Relaxed structures: Fe3Ir4Si

In Fe3Ir4Si, every Ir atom was replaced by Ru, Rh or Pd. Each began in the structure of Fe3Ir4Si, and the atoms and the lattice relaxed within its symmetry.

Fe3Ir4Si (I4/mmm), spin-polarized, relaxed in r2SCAN:
{"group": "I4/mmm", "cell": {"a": 4.008, "c": 13.221}, "sites": [["Fe", "2a", 0, 0, 0], ["Fe", "4e", 0, 0, 0.2475], ["Ir", "8g", 0, 0.5, 0.1195], ["Si", "2b", 0, 0, 0.5]]}

Fe3Ir4Si (I4/mmm), spin-polarized, relaxed in PBEsol:
{"group": "I4/mmm", "cell": {"a": 3.889, "c": 13.614}, "sites": [["Fe", "2a", 0, 0, 0], ["Fe", "4e", 0, 0, 0.2477], ["Ir", "8g", 0, 0.5, 0.1222], ["Si", "2b", 0, 0, 0.5]]}

Fe3Ir4Si (I4/mmm), spin-polarized, relaxed in HSE06:
{"group": "I4/mmm", "cell": {"a": 4.049, "c": 13.042}, "sites": [["Fe", "2a", 0, 0, 0], ["Fe", "4e", 0, 0, 0.248], ["Ir", "8g", 0, 0.5, 0.1179], ["Si", "2b", 0, 0, 0.5]]}

Fe3Ir4Si (I4/mmm), spin-polarized, relaxed in HISS:
{"group": "I4/mmm", "cell": {"a": 4.047, "c": 12.934}, "sites": [["Fe", "2a", 0, 0, 0], ["Fe", "4e", 0, 0, 0.2482], ["Ir", "8g", 0, 0.5, 0.1176], ["Si", "2b", 0, 0, 0.5]]}

Fe3Ru4Si (I4/mmm), spin-polarized, relaxed in PBEsol:
{"group": "I4/mmm", "cell": {"a": 4.128, "c": 11.687}, "sites": [["Fe", "2a", 0, 0, 0], ["Fe", "4e", 0, 0, 0.2465], ["Ru", "8g", 0, 0.5, 0.1213], ["Si", "2b", 0, 0, 0.5]]}

Fe3Ru4Si (I4/mmm), spin-polarized, relaxed in HSE06:
{"group": "I4/mmm", "cell": {"a": 4.177, "c": 11.835}, "sites": [["Fe", "2a", 0, 0, 0], ["Fe", "4e", 0, 0, 0.2502], ["Ru", "8g", 0, 0.5, 0.1206], ["Si", "2b", 0, 0, 0.5]]}

Fe3Ru4Si (I4/mmm), spin-polarized, relaxed in HISS:
{"group": "I4/mmm", "cell": {"a": 4.166, "c": 11.821}, "sites": [["Fe", "2a", 0, 0, 0], ["Fe", "4e", 0, 0, 0.2515], ["Ru", "8g", 0, 0.5, 0.1205], ["Si", "2b", 0, 0, 0.5]]}

Fe3Rh4Si (I4/mmm), spin-polarized, relaxed in PBEsol (doubtful: it relaxed to a cell whose proportions differ from the given one's by over 8%):
{"group": "I4/mmm", "cell": {"a": 3.937, "c": 13.108}, "sites": [["Fe", "2a", 0, 0, 0], ["Fe", "4e", 0, 0, 0.2481], ["Rh", "8g", 0, 0.5, 0.1203], ["Si", "2b", 0, 0, 0.5]]}

Fe3Rh4Si (I4/mmm), spin-polarized, relaxed in HSE06:
{"group": "I4/mmm", "cell": {"a": 4.118, "c": 12.38}, "sites": [["Fe", "2a", 0, 0, 0], ["Fe", "4e", 0, 0, 0.2491], ["Rh", "8g", 0, 0.5, 0.1182], ["Si", "2b", 0, 0, 0.5]]}

Fe3Rh4Si (I4/mmm), spin-polarized, relaxed in HISS:
{"group": "I4/mmm", "cell": {"a": 4.129, "c": 12.23}, "sites": [["Fe", "2a", 0, 0, 0], ["Fe", "4e", 0, 0, 0.2494], ["Rh", "8g", 0, 0.5, 0.119], ["Si", "2b", 0, 0, 0.5]]}

Fe3Pd4Si (I4/mmm), spin-polarized, not the ground state, relaxed in PBEsol:
{"group": "I4/mmm", "cell": {"a": 3.79, "c": 14.672}, "sites": [["Fe", "2a", 0, 0, 0], ["Fe", "4e", 0, 0, 0.2501], ["Pd", "8g", 0, 0.5, 0.1242], ["Si", "2b", 0, 0, 0.5]]}

Fe3Pd4Si (I4/mmm), spin-polarized, not the ground state, relaxed in HSE06:
{"group": "I4/mmm", "cell": {"a": 3.971, "c": 14.452}, "sites": [["Fe", "2a", 0, 0, 0], ["Fe", "4e", 0, 0, 0.2502], ["Pd", "8g", 0, 0.5, 0.1174], ["Si", "2b", 0, 0, 0.5]]}

Fe3Pd4Si (I4/mmm), spin-polarized, not the ground state, relaxed in HISS:
{"group": "I4/mmm", "cell": {"a": 4.018, "c": 14.248}, "sites": [["Fe", "2a", 0, 0, 0], ["Fe", "4e", 0, 0, 0.2501], ["Pd", "8g", 0, 0.5, 0.1161], ["Si", "2b", 0, 0, 0.5]]}
